Relaxed structures: TiMo5Pt2

One point defect at a time was put into TiMo5Pt2: Ti vacancy; H interstitial. The perfect cell has 32 atoms. Its lattice was held, and the atoms relaxed.

A neutral Ti vacancy in TiMo5Pt2 (P-4m2), 32-atom cell, relaxed in r2SCAN:
{"group": "I-4m2", "cell": {"a": 9.977, "c": 9.985}, "sites": [["Mo", "2c", 0, 0.5, 0.25], ["Mo", "2d", 0, 0.5, 0.75], ["Mo", "4e", 0, 0, 0.2389], ["Mo", "16j", 0.1224, 0.2473, 0.367], ["Mo", "16j", 0.1233, 0.246, 0.8727], ["Pt", "8i", 0, 0.2524, 0.111], ["Pt", "8i", 0, 0.2525, 0.6186], ["Ti", "2b", 0, 0, 0.5], ["Ti", "4f", 0, 0.5, 0.5023]]}

A neutral Ti vacancy in TiMo5Pt2 (P-4m2), 32-atom cell, relaxed in PBEsol:
{"group": "I-4m2", "cell": {"a": 9.924, "c": 9.907}, "sites": [["Mo", "2c", 0, 0.5, 0.25], ["Mo", "2d", 0, 0.5, 0.75], ["Mo", "4e", 0, 0, 0.2385], ["Mo", "16j", 0.1228, 0.2474, 0.368], ["Mo", "16j", 0.1238, 0.2463, 0.873], ["Pt", "8i", 0, 0.2518, 0.1122], ["Pt", "8i", 0, 0.2523, 0.6198], ["Ti", "2b", 0, 0, 0.5], ["Ti", "4f", 0, 0.5, 0.5022]]}

A neutral H interstitial in TiMo5Pt2 (P-4m2), 32-atom cell, relaxed in r2SCAN:
{"group": "I-4m2", "cell": {"a": 9.977, "c": 9.985}, "sites": [["H", "2d", 0, 0.5, 0.75], ["Mo", "8g", 0.2493, 0.2493, 0], ["Mo", "8i", 0, 0.1257, 0.8822], ["Mo", "8i", 0, 0.1261, 0.383], ["Mo", "8i", 0, 0.3696, 0.8885], ["Mo", "8i", 0, 0.3742, 0.3814], ["Pt", "8i", 0, 0.2488, 0.1374], ["Pt", "8i", 0, 0.2492, 0.6348], ["Ti", "8h", 0.2491, 0.2509, 0.75]]}

A neutral H interstitial in TiMo5Pt2 (P-4m2), 32-atom cell, relaxed in PBEsol:
{"group": "I-4m2", "cell": {"a": 9.924, "c": 9.907}, "sites": [["H", "2d", 0, 0.5, 0.75], ["Mo", "8g", 0.2495, 0.2495, 0], ["Mo", "8i", 0, 0.1253, 0.8812], ["Mo", "8i", 0, 0.126, 0.3824], ["Mo", "8i", 0, 0.3698, 0.8882], ["Mo", "8i", 0, 0.3743, 0.3804], ["Pt", "8i", 0, 0.2487, 0.1359], ["Pt", "8i", 0, 0.2496, 0.6338], ["Ti", "8h", 0.2491, 0.2509, 0.75]]}
